Ag4Hg2Sn2SeS3Te4 (Cm)

This crystal was modelled from Ag2HgSnSe2Te2 (Fmm2) by replacing 75% of the Se by S in an ordered pattern.

Structure relaxed by PBEsol in the program VASP. Also run on that structure: the hybrid HSE06 (VASP). Relaxed separately: the machine-learned potential PET-OMAD-S.

Computing times, on virtual CPUs of a shared AMD EPYC server
Method | k-points | One run
PBEsol (VASP) | 5×5×4 | 3.4 min on 12 CPUs
r2SCAN (VASP) | 5×5×4 | 5.4 min on 16 CPUs
HSE06 (VASP) | 3×3×2 | 24 min on 16 CPUs
PET-OMAD-S | n/a | under 1 s on 1 CPU
One run is the wall time to compute the 16-atom cell from scratch, at fixed geometry with those k-points, plus any analysis of its bands, orbitals and charges, which differs between methods.

Spin-orbit coupling is left out of the properties listed below, though the crystal holds Hg and Te. The formation energy's elemental references include the S8 molecule.

data_Ag4Hg2Sn2SeS3Te4
_symmetry_space_group_name_H-M 'Cm'
_symmetry_Int_Tables_number 8
_cell_length_a 12.206
_cell_length_b 8.821
_cell_length_c 8.501
_cell_angle_alpha 90
_cell_angle_beta 90.01
_cell_angle_gamma 90
loop_
_atom_site_label
_atom_site_fract_x
_atom_site_fract_y
_atom_site_fract_z
S1 0.1119 0 0.7437
S2 0.6098 0 0.2402
S3 0.1108 0 0.2658
Se1 0.5986 0 0.7599
Ag1 0.0007 0.2348 0.7451
Ag2 0.0169 0.2494 0.2471
Sn1 0.2278 0 0.5045
Sn2 0.7268 0 0.0043
Te1 0.3664 0.2474 0.4906
Te2 0.3678 0.2553 0.0033
Hg1 0.7291 0 0.5044
Hg2 0.2332 0 0.0047

Property | Method and value
Band gap (eV) | PBEsol gives 0.00, HSE06 gives 0.28
Formation energy (eV/atom) | PBEsol gives −0.142, PET-OMAD-S gives −0.139
Volume per atom (Å³) | PBEsol gives 28.60, PET-OMAD-S gives 28.61
Bulk modulus (GPa) | PET-OMAD-S gives 46

It has no band gap in PBEsol.

At 0 K, PET-OMAD-S finds no imaginary vibration at the zone centre.